Trigonal Dy2V2Mn3Al12 from first principles

The starting structure is that of Eu2Mn5Al12 (R-3m), with Eu replaced by Dy, and the Mn on one of its sites replaced by V.

Method
VASP relaxed the atoms and the lattice in PBE, with PBE PAW potentials (Al, V_pv, Mn_pv, Dy_3), a 520 eV cutoff, Gaussian smearing of 0.1 eV and 4×4×4 k-points along the computed cell's own vectors. The spins are collinear and spin–orbit coupling is left out, so no moment has an orbital part. An atom's moment is the part within a sphere round it, so the atoms' moments needn't add up to the cell's. In a test, such moments on V to Ni lay typically 0.2 to 0.4 μB from measured ordered moments. In a test, a search of spin orders like the one below ended with antiparallel spins for three in four known antiferromagnets, and with parallel ones for seven in eight ferromagnets.

Computing times, on virtual CPUs of a shared server
Method | k-points | Work | Runs | Total CPU time
PBE (VASP) | 4×4×4 | 1 cell of 19 atoms, relaxed | 4 | 1.9 h
A total includes any relaxation, mostly from another method's geometry, and further runs for band edges, spin states, other properties or references, whose cells and meshes can differ.

The 4f electrons of Dy are frozen in the core, as in Dy³⁺, so no computed moment includes theirs. By Hund's rules the free ion has 10 μB, from spin and orbit together, and a crystal's field can lower that. The PBE formation energy is against the pure elements, each relaxed by the same method, and has no fitted corrections. In a test on known compounds, such values lay typically 0.05 eV per atom from measured enthalpies, and over 0.18 in one case of ten. It doesn't show whether the crystal is stable against other compounds.

Results
Net spin moment of the 19-atom cell, without the 4f electrons of Dy: PBE gives 2.47 μB
Formation energy: PBE gives −0.350 eV/atom
Volume: PBE gives 15.97 Å³ per atom

In PBE the state given has parallel spins, and no gap or one of under 0.1 eV. Its spins started with sizes of 2.5 μB on V and 4 μB on Mn. The crystal was first relaxed from a start with parallel spins, and one other pattern of signs was then tried at that geometry. The first state is the one given. The other had antiparallel spins that don't cancel, with a net moment of 0.75 μB for this cell, and lay 13 meV per atom of Mn above it. An order that wasn't tried may lie lower. The relaxation kept the symmetry of the atoms and their starting spins. Any distortions of under 0.02 Å were then averaged out.

Structure
The crystal is trigonal, R-3m (No. 166, hexagonal axes), with a = 9.004 Å, c = 12.963 Å. These and the sites are of the conventional cell, and the computed one has 19 atoms.

Element | Site | Position | Spin moment in PBE, without the 4f electrons of Dy (μB)
Al | 18f | 0, 0.2863, 0 | −0.01
Al | 18h | 0.1590, 0.3180, 0.1857 | −0.01
V | 6c | 0, 0, 0.0973 | −0.12
Mn | 9d | 0, 1/2, 1/2 | 0.96
Dy | 6c | 0, 0, 0.3362 | −0.02